Ag7InSn2 (C2/m)

Ag7InSn2 was built from Ag7Sn3 (C2/m) by replacing 33.3% of the Sn by In in an ordered pattern.

r2SCAN: meta-GGA DFT, gave the structure
HSE06: hybrid DFT, relaxed for itself
PBEsol: plane-wave DFT, relaxed for itself
PET-OMat-S: machine-learned potential, relaxed for itself

Computing times, on virtual CPUs of a shared AMD EPYC server
Method | k-points | One run
r2SCAN | 8×8×5 | 2.4 min on 1 CPU
PBEsol | 8×8×5 | 87 s on 1 CPU
r2SCAN (second run) | 8×8×5 | 78 s on 1 CPU
HSE06 | 8×8×5 | 54 s on 16 CPUs
PET-OMat-S | n/a | under 1 s on 1 CPU
One run is the wall time to compute the 10-atom cell from scratch, at fixed geometry with those k-points, plus any analysis of its bands, orbitals and charges, which differs between methods.

HSE06 tends to make a metal's bands too wide and its moments too large, so a GGA is often nearer to measurement. The density of states is a broadened average over interpolated bands, and can be 20% or more from the value at the Fermi level itself.

Property | r2SCAN | HSE06 | PBEsol | PET-OMat-S
Formation energy (eV/atom) | 0.036 | −0.005 | −0.024 | −0.013
Volume per atom (Å³) | 19.21 | 19.50 | 18.55 | 19.78
Bulk modulus (GPa) | 83 | n/a | 94 | 70
Density of states within 0.4 eV of E_F (states/eV per atom) | 0.29 | 0.26 | 0.30 | n/a
Shear modulus (GPa) | 20 | n/a | n/a | 15
Debye temperature from elasticity (K) | 181 | n/a | n/a | 159

It has no band gap in r2SCAN. It has none in HSE06 either.

At 0 K, PBEsol finds no imaginary vibration at the zone centre. In r2SCAN it is unstable against its elements.

The crystal is monoclinic (C2/m). Its primitive cell in POSCAR format:
Ag7InSn2
1.0
7.7628 -2.0726 0.0893
7.7628 2.0726 0.0893
-1.2524 0 5.9568
Ag In Sn
7 1 2
Direct
0 0 0
0.1981 0.1981 0.5983
0.8019 0.8019 0.4017
0.4033 0.4033 0.2018
0.5967 0.5967 0.7982
0.4035 0.4035 0.6953
0.5965 0.5965 0.3047
0 0 0.5
0.1951 0.1951 0.1125
0.8049 0.8049 0.8875